Relaxed structures: Pb4CdS4Se

In Pb4CdS4Se, every Cd atom was replaced by Be, Mg, Zn or Hg. Each began in the structure of Pb4CdS4Se, and the atoms and the lattice relaxed within its symmetry.

Pb4ZnS4Se (Cm), held on the lattice of Pb4CdS4Se, relaxed in PBEsol (VASP):
{"group": "Cm", "cell": {"a": 13.701, "b": 4.143, "c": 10.122, "beta": 119.59}, "sites": [["Pb", "2a", 0.0916, 0.5, 0.3857], ["Pb", "2a", 0.2075, 0, 0.8252], ["Pb", "2a", 0.3926, 0, 0.5978], ["Pb", "2a", 0.4972, 0.5, 0.9951], ["S", "2a", 0.1493, 0.5, 0.9611], ["S", "2a", 0.216, 0, 0.2969], ["S", "2a", 0.2956, 0.5, 0.6882], ["S", "2a", 0.4076, 0, 0.0864], ["Se", "2a", 0.4682, 0.5, 0.4432], ["Zn", "2a", 0.2745, 0.5, 0.2205]]}
